Relaxed structures: WNbS2Se2

In WNbS2Se2, one Nb atom in 4 was replaced by Cr or Bi. All runs used one cell of 24 atoms, in which the atoms and the lattice relaxed.

Cr substituting for Nb in WNbS2Se2 (P3m1), 1 in 4, spin-polarized, relaxed in PBE+D3(BJ) (GPAW):
{"group": "P3m1", "cell": {"a": 6.52, "c": 12.327}, "sites": [["Cr", "1a", 0, 0, 0.2605], ["Nb", "3d", 0.5003, 0.0006, 0.2621], ["S", "1a", 0, 0, 0.6159], ["S", "1c", "2/3", "1/3", 0.3875], ["S", "3d", 0.1596, 0.3193, 0.3823], ["S", "3d", 0.5002, 0.0004, 0.616], ["Se", "1a", 0, 0, 0.8773], ["Se", "1c", "2/3", "1/3", 0.1192], ["Se", "3d", 0.0004, 0.5002, 0.8777], ["Se", "3d", 0.1613, 0.3226, 0.1227], ["W", "1c", "2/3", "1/3", 0.7396], ["W", "3d", 0.1666, 0.3333, 0.7392]]}

Bi substituting for Nb in WNbS2Se2 (P3m1), 1 in 4, relaxed in PBE+D3(BJ) (GPAW):
{"group": "P3m1", "cell": {"a": 6.684, "c": 12.407}, "sites": [["Bi", "1a", 0, 0, 0.2633], ["Nb", "3d", 0.0116, 0.5058, 0.2618], ["S", "1a", 0, 0, 0.6184], ["S", "1c", "2/3", "1/3", 0.3819], ["S", "3d", 0.1821, 0.3643, 0.3932], ["S", "3d", 0.5003, 0.0005, 0.6187], ["Se", "1a", 0, 0, 0.8741], ["Se", "1c", "2/3", "1/3", 0.1256], ["Se", "3d", 0.181, 0.3619, 0.1128], ["Se", "3d", 0.5003, 0.0005, 0.8739], ["W", "1c", "2/3", "1/3", 0.7389], ["W", "3d", 0.1666, 0.3333, 0.7388]]}
